Relaxed structures: Mn2CoNi

Biaxial strain was applied to Mn2CoNi in the (010) plane. Positive strain is tensile. Indices refer to the conventional cell of the ordered crystal (Pmmm). On the tetragonal axes of the simpler crystal in which Co and Ni aren't told apart, (010) is of the type {001}. The atoms and the rest of the lattice relaxed, so that the only stress is the imposed one.

Mn2CoNi (Pmmm), spin-polarized, relaxed in PBE (VASP):
{"group": "Pmmm", "cell": {"a": 2.512, "b": 3.549, "c": 5.029}, "sites": [["Co", "1f", 0.5, 0.5, 0], ["Mn", "2q", 0, 0, 0.2462], ["Ni", "1h", 0.5, 0.5, 0.5]]}

Mn2CoNi (Pmmm), -1.2% biaxial strain in the (010) plane, spin-polarized, relaxed in PBE (VASP):
{"group": "Pmmm", "cell": {"a": 2.481, "b": 3.586, "c": 4.968}, "sites": [["Co", "1f", 0.5, 0.5, 0], ["Mn", "2q", 0, 0, 0.2462], ["Ni", "1h", 0.5, 0.5, 0.5]]}

Mn2CoNi (Pmmm), +1.2% biaxial strain in the (010) plane, spin-polarized, relaxed in PBE (VASP):
{"group": "Cmme", "cell": {"a": 5.083, "b": 7.023, "c": 5.089}, "sites": [["Co", "4a", 0.25, 0, 0], ["Mn", "4g", 0, 0.25, 0.2426], ["Mn", "4g", 0, 0.25, 0.7502], ["Ni", "4b", 0.25, 0, 0.5]]}

Mn2CoNi (Pmmm), +2.4% biaxial strain in the (010) plane, spin-polarized, relaxed in PBE (VASP):
{"group": "Cmme", "cell": {"a": 5.143, "b": 6.946, "c": 5.15}, "sites": [["Co", "4a", 0.25, 0, 0], ["Mn", "4g", 0, 0.25, 0.2424], ["Mn", "4g", 0, 0.25, 0.7502], ["Ni", "4b", 0.25, 0, 0.5]]}

Mn2CoNi (Pmmm), +2.4% biaxial strain in the (010) plane, other dimensions held, spin-polarized, relaxed in PBE (VASP):
{"group": "Cmme", "cell": {"a": 5.143, "b": 7.099, "c": 5.15}, "sites": [["Co", "4a", 0.25, 0, 0], ["Mn", "4g", 0, 0.25, 0.2405], ["Mn", "4g", 0, 0.25, 0.7476], ["Ni", "4b", 0.25, 0, 0.5]]}
